Relaxed structures: Mg2MnIr5B2

In Mg2MnIr5B2, one Ir atom in 20 (4-fold site) was replaced by Cu, Ru or Pd. All runs used one cell of 40 atoms, in which the atoms and the lattice relaxed.

Mg2MnIr5B2 (P4/mbm), spin-polarized, not the ground state, relaxed in r2SCAN:
{"group": "P4/mbm", "cell": {"a": 9.414, "c": 2.92}, "sites": [["B", "4g", 0.1255, 0.3745, 0], ["Ir", "2c", 0, 0.5, 0.5], ["Ir", "8j", 0.0711, 0.2158, 0.5], ["Mg", "4g", 0.177, 0.677, 0], ["Mn", "2a", 0, 0, 0]]}

Mg2MnIr5B2 (P4/mbm), spin-polarized, not the ground state, relaxed in HSE06:
{"group": "P4/mbm", "cell": {"a": 9.441, "c": 2.914}, "sites": [["B", "4g", 0.1253, 0.3747, 0], ["Ir", "2c", 0, 0.5, 0.5], ["Ir", "8j", 0.0713, 0.2182, 0.5], ["Mg", "4g", 0.1772, 0.6772, 0], ["Mn", "2a", 0, 0, 0]]}

Cu substituting for Ir (4-fold site) in Mg2MnIr5B2 (P4/mbm), 1 in 20, spin-polarized, not the ground state, relaxed in r2SCAN:
{"group": "Cmmm", "cell": {"a": 13.254, "b": 13.333, "c": 5.856}, "sites": [["B", "8n", 0, 0.1246, 0.2505], ["B", "8o", 0.1283, 0.5, 0.254], ["Cu", "2b", 0, 0.5, 0], ["Ir", "2a", 0, 0, 0], ["Ir", "2c", 0, 0.5, 0.5], ["Ir", "2d", 0, 0, 0.5], ["Ir", "8p", 0.1063, 0.178, 0], ["Ir", "8p", 0.169, 0.3939, 0], ["Ir", "8q", 0.1067, 0.1774, 0.5], ["Ir", "8q", 0.1749, 0.3921, 0.5], ["Mg", "8n", 0, 0.3219, 0.2522], ["Mg", "8o", 0.178, 0, 0.25], ["Mn", "8m", 0.25, 0.25, 0.2481]]}

Cu substituting for Ir (4-fold site) in Mg2MnIr5B2 (P4/mbm), 1 in 20, spin-polarized, not the ground state, relaxed in PBEsol:
{"group": "Cmmm", "cell": {"a": 13.169, "b": 13.243, "c": 5.819}, "sites": [["B", "8n", 0, 0.1248, 0.2505], ["B", "8o", 0.127, 0.5, 0.253], ["Cu", "2b", 0, 0.5, 0], ["Ir", "2a", 0, 0, 0], ["Ir", "2c", 0, 0.5, 0.5], ["Ir", "2d", 0, 0, 0.5], ["Ir", "8p", 0.1076, 0.1788, 0], ["Ir", "8p", 0.1715, 0.3931, 0], ["Ir", "8q", 0.1079, 0.1782, 0.5], ["Ir", "8q", 0.1763, 0.3913, 0.5], ["Mg", "8n", 0, 0.3228, 0.2517], ["Mg", "8o", 0.1777, 0, 0.25], ["Mn", "8m", 0.25, 0.25, 0.2483]]}

Cu substituting for Ir (4-fold site) in Mg2MnIr5B2 (P4/mbm), 1 in 20, spin-polarized, not the ground state, relaxed in HSE06:
{"group": "Cmmm", "cell": {"a": 13.315, "b": 13.341, "c": 5.845}, "sites": [["B", "8n", 0, 0.1242, 0.2505], ["B", "8o", 0.1296, 0.5, 0.2549], ["Cu", "2b", 0, 0.5, 0], ["Ir", "2a", 0, 0, 0], ["Ir", "2c", 0, 0.5, 0.5], ["Ir", "2d", 0, 0, 0.5], ["Ir", "8p", 0.1047, 0.1778, 0], ["Ir", "8p", 0.1683, 0.3946, 0], ["Ir", "8q", 0.1052, 0.1772, 0.5], ["Ir", "8q", 0.174, 0.393, 0.5], ["Mg", "8n", 0, 0.3218, 0.2527], ["Mg", "8o", 0.1775, 0, 0.2501], ["Mn", "8m", 0.25, 0.25, 0.2482]]}

Ru substituting for Ir (4-fold site) in Mg2MnIr5B2 (P4/mbm), 1 in 20, spin-polarized, not the ground state, relaxed in r2SCAN:
{"group": "Cmmm", "cell": {"a": 13.269, "b": 13.326, "c": 5.843}, "sites": [["B", "8n", 0, 0.377, 0.2509], ["B", "8o", 0.1258, 0, 0.2497], ["Ir", "2a", 0, 0, 0], ["Ir", "2b", 0, 0.5, 0], ["Ir", "2d", 0, 0, 0.5], ["Ir", "8p", 0.1064, 0.3217, 0], ["Ir", "8p", 0.1781, 0.1065, 0], ["Ir", "8q", 0.1064, 0.3219, 0.5], ["Ir", "8q", 0.178, 0.1063, 0.5], ["Mg", "8n", 0, 0.1771, 0.2499], ["Mg", "8o", 0.1756, 0.5, 0.2508], ["Mn", "8m", 0.25, 0.25, 0.2503], ["Ru", "2c", 0, 0.5, 0.5]]}

Ru substituting for Ir (4-fold site) in Mg2MnIr5B2 (P4/mbm), 1 in 20, spin-polarized, not the ground state, relaxed in PBEsol:
{"group": "Cmmm", "cell": {"a": 13.186, "b": 13.242, "c": 5.803}, "sites": [["B", "8n", 0, 0.3769, 0.2513], ["B", "8o", 0.1258, 0, 0.2497], ["Ir", "2a", 0, 0, 0], ["Ir", "2b", 0, 0.5, 0], ["Ir", "2d", 0, 0, 0.5], ["Ir", "8p", 0.1077, 0.321, 0], ["Ir", "8p", 0.1791, 0.1078, 0], ["Ir", "8q", 0.1077, 0.3211, 0.5], ["Ir", "8q", 0.1789, 0.1077, 0.5], ["Mg", "8n", 0, 0.1768, 0.25], ["Mg", "8o", 0.1753, 0.5, 0.251], ["Mn", "8m", 0.25, 0.25, 0.2504], ["Ru", "2c", 0, 0.5, 0.5]]}

Ru substituting for Ir (4-fold site) in Mg2MnIr5B2 (P4/mbm), 1 in 20, spin-polarized, not the ground state, relaxed in HSE06:
{"group": "Cmmm", "cell": {"a": 13.311, "b": 13.371, "c": 5.832}, "sites": [["B", "8n", 0, 0.3774, 0.2512], ["B", "8o", 0.1256, 0, 0.2496], ["Ir", "2a", 0, 0, 0], ["Ir", "2b", 0, 0.5, 0], ["Ir", "2d", 0, 0, 0.5], ["Ir", "8p", 0.105, 0.323, 0], ["Ir", "8p", 0.177, 0.1051, 0], ["Ir", "8q", 0.1049, 0.3231, 0.5], ["Ir", "8q", 0.1771, 0.1049, 0.5], ["Mg", "8n", 0, 0.1776, 0.2499], ["Mg", "8o", 0.1755, 0.5, 0.2507], ["Mn", "8m", 0.25, 0.25, 0.2501], ["Ru", "2c", 0, 0.5, 0.5]]}

Pd substituting for Ir (4-fold site) in Mg2MnIr5B2 (P4/mbm), 1 in 20, spin-polarized, not the ground state, relaxed in r2SCAN:
{"group": "Cmmm", "cell": {"a": 13.303, "b": 13.345, "c": 5.852}, "sites": [["B", "8n", 0, 0.1251, 0.2502], ["B", "8o", 0.1298, 0.5, 0.2535], ["Ir", "2a", 0, 0, 0], ["Ir", "2c", 0, 0.5, 0.5], ["Ir", "2d", 0, 0, 0.5], ["Ir", "8p", 0.1063, 0.1778, 0], ["Ir", "8p", 0.1757, 0.3938, 0], ["Ir", "8q", 0.1065, 0.1775, 0.5], ["Ir", "8q", 0.1766, 0.3927, 0.5], ["Mg", "8n", 0, 0.322, 0.2519], ["Mg", "8o", 0.1767, 0, 0.2502], ["Mn", "8m", 0.25, 0.25, 0.2495], ["Pd", "2b", 0, 0.5, 0]]}

Pd substituting for Ir (4-fold site) in Mg2MnIr5B2 (P4/mbm), 1 in 20, spin-polarized, not the ground state, relaxed in PBEsol:
{"group": "Cmmm", "cell": {"a": 13.218, "b": 13.245, "c": 5.817}, "sites": [["B", "8n", 0, 0.1253, 0.2502], ["B", "8o", 0.1284, 0.5, 0.253], ["Ir", "2a", 0, 0, 0], ["Ir", "2c", 0, 0.5, 0.5], ["Ir", "2d", 0, 0, 0.5], ["Ir", "8p", 0.1076, 0.1788, 0], ["Ir", "8p", 0.1772, 0.3927, 0], ["Ir", "8q", 0.1077, 0.1784, 0.5], ["Ir", "8q", 0.1779, 0.3917, 0.5], ["Mg", "8n", 0, 0.3228, 0.2516], ["Mg", "8o", 0.1764, 0, 0.2502], ["Mn", "8m", 0.25, 0.25, 0.2495], ["Pd", "2b", 0, 0.5, 0]]}

Pd substituting for Ir (4-fold site) in Mg2MnIr5B2 (P4/mbm), 1 in 20, spin-polarized, not the ground state, relaxed in HSE06:
{"group": "Cmmm", "cell": {"a": 13.344, "b": 13.375, "c": 5.835}, "sites": [["B", "8n", 0, 0.1247, 0.2502], ["B", "8o", 0.1305, 0.5, 0.2539], ["Ir", "2a", 0, 0, 0], ["Ir", "2c", 0, 0.5, 0.5], ["Ir", "2d", 0, 0, 0.5], ["Ir", "8p", 0.105, 0.1768, 0], ["Ir", "8p", 0.1749, 0.3947, 0], ["Ir", "8q", 0.1052, 0.1766, 0.5], ["Ir", "8q", 0.1758, 0.3937, 0.5], ["Mg", "8n", 0, 0.3215, 0.2522], ["Mg", "8o", 0.1765, 0, 0.2502], ["Mn", "8m", 0.25, 0.25, 0.2494], ["Pd", "2b", 0, 0.5, 0]]}
